Crystal record: Fe2Co4AlGa (P4/nmm)

Fe2Co4AlGa was built from FeCo2Ga (Fm-3m) by making a 2 + 2 superlattice of Ga and Al (001) planes.

Structure relaxed by r2SCAN in the program VASP. Also run on that structure: PBEsol+SOC (VASP). Relaxed separately: PBEsol (VASP) and the machine-learned potential MACE-MPA-0.

Computing times, on virtual CPUs of a shared Intel Xeon server
Method | k-points | One run
r2SCAN (VASP) | 8×8×3 | not given
r2SCAN (GPAW) | 8×8×3 | 9.7 min on 8 CPUs
PBEsol (VASP) | 8×8×3 | not given
PBEsol+SOC (VASP) | 8×8×3 | not given
TASK (VASP) | 8×8×3 | not given
MACE-MPA-0 | n/a | under 1 s on 1 CPU
PBEsol+DMFT (w2dynamics) | 8×8×4 | not given
One run is the wall time to compute the 16-atom cell from scratch, at fixed geometry with those k-points, plus any analysis of its bands, orbitals and charges, which differs between methods. DMFT's k-points and times are for primitive cells, which can have fewer atoms, and one run covers its bands and all the iterations of its loop.

The density of states is a broadened average over interpolated bands, and can be 20% or more from the value at the Fermi level itself. The spins were started parallel, and another order may lie lower.

The crystal is tetragonal (P4/nmm). Its primitive cell in POSCAR format:
Fe2Co4AlGa
1.0
4.002 0 0
0 4.002 0
0 0 11.3343
Fe Co Al Ga
4 8 2 2
Direct
0 0 0.0002
0 0 0.4998
0.5 0.5 0.2498
0.5 0.5 0.7502
0.5 0 0.125
0.5 0 0.625
0 0.5 0.3742
0 0.5 0.8758
0 0.5 0.125
0 0.5 0.625
0.5 0 0.3742
0.5 0 0.8758
0.5 0.5 0.0004
0 0 0.2496
0.5 0.5 0.4995
0 0 0.7505

Formation energy (eV/atom): r2SCAN gives −0.349, PBEsol gives −0.299, MACE-MPA-0 gives −0.290
Spin moment per atom (μB): r2SCAN gives 1.27, PBEsol gives 1.24, PBEsol+SOC gives 1.24
Volume per atom (Å³): r2SCAN gives 11.35, PBEsol gives 11.15, MACE-MPA-0 gives 11.75
Bulk modulus (GPa): MACE-MPA-0 gives 214
Density of states within 0.4 eV of E_F (states/eV per atom): r2SCAN gives 0.42, PBEsol gives 0.50, PBEsol+SOC gives 0.51

It has no band gap in r2SCAN, and the states at the Fermi level are mainly Co d. Dynamical mean-field theory (PBEsol+DMFT in w2dynamics; U = 7.3 eV and J = 0.88 eV on Co d; U = 6.6 eV and J = 0.82 eV on Fe d) describes the paramagnet at 600 K. Such results depend on U and J. The paramagnet is a bad metal, in which d electrons of Fe scatter too strongly to form quasiparticles, so it has no mass enhancement. It has unscreened d moments of up to 2.6 μB.

At 0 K, MACE-MPA-0 finds no imaginary vibration in a supercell of 64 atoms.